Relaxed structures: La4B2N5

A uniaxial stress strained La4B2N5 along [100]. Positive strain is tensile. Indices refer to the conventional cell of the ordered crystal (C2/m). The atoms and the rest of the lattice relaxed, so that the only stress is the imposed one.

La4B2N5 (C2/m), -1.6% uniaxial strain along [100], relaxed in PBEsol (Quantum ESPRESSO):
{"group": "C2/m", "cell": {"a": 12.337, "b": 3.665, "c": 9.053, "beta": 128.95}, "sites": [["B", "4i", 0.089, 0, 0.1105], ["La", "4i", 0.0758, 0.5, 0.8435], ["La", "4i", 0.1877, 0, 0.6153], ["N", "2d", 0, 0.5, 0.5], ["N", "4i", 0.1169, 0, 0.2953], ["N", "4i", 0.2029, 0, 0.1004]]}

La4B2N5 (C2/m), -0.8% uniaxial strain along [100], relaxed in PBEsol (Quantum ESPRESSO):
{"group": "C2/m", "cell": {"a": 12.438, "b": 3.654, "c": 9.076, "beta": 129.24}, "sites": [["B", "4i", 0.0889, 0, 0.1104], ["La", "4i", 0.076, 0.5, 0.8434], ["La", "4i", 0.1879, 0, 0.6152], ["N", "2d", 0, 0.5, 0.5], ["N", "4i", 0.1171, 0, 0.2953], ["N", "4i", 0.2022, 0, 0.1004]]}

La4B2N5 (C2/m), +0.8% uniaxial strain along [100], relaxed in PBEsol (Quantum ESPRESSO):
{"group": "C2/m", "cell": {"a": 12.638, "b": 3.633, "c": 9.121, "beta": 129.79}, "sites": [["B", "4i", 0.0887, 0, 0.1103], ["La", "4i", 0.0762, 0.5, 0.843], ["La", "4i", 0.1882, 0, 0.6151], ["N", "2d", 0, 0.5, 0.5], ["N", "4i", 0.1177, 0, 0.2953], ["N", "4i", 0.2009, 0, 0.1002]]}

La4B2N5 (C2/m), +1.6% uniaxial strain along [100], relaxed in PBEsol (Quantum ESPRESSO):
{"group": "C2/m", "cell": {"a": 12.739, "b": 3.623, "c": 9.142, "beta": 130.06}, "sites": [["B", "4i", 0.0886, 0, 0.1102], ["La", "4i", 0.0762, 0.5, 0.8427], ["La", "4i", 0.1883, 0, 0.6151], ["N", "2d", 0, 0.5, 0.5], ["N", "4i", 0.1179, 0, 0.2953], ["N", "4i", 0.2001, 0, 0.1]]}

La4B2N5 (C2/m), +1.6% uniaxial strain along [100], other dimensions held, relaxed in PBEsol (Quantum ESPRESSO):
{"group": "C2/m", "cell": {"a": 12.739, "b": 3.643, "c": 9.158, "beta": 129.97}, "sites": [["B", "4i", 0.0887, 0, 0.1104], ["La", "4i", 0.0765, 0.5, 0.8432], ["La", "4i", 0.1881, 0, 0.6146], ["N", "2d", 0, 0.5, 0.5], ["N", "4i", 0.1178, 0, 0.2951], ["N", "4i", 0.2001, 0, 0.0999]]}
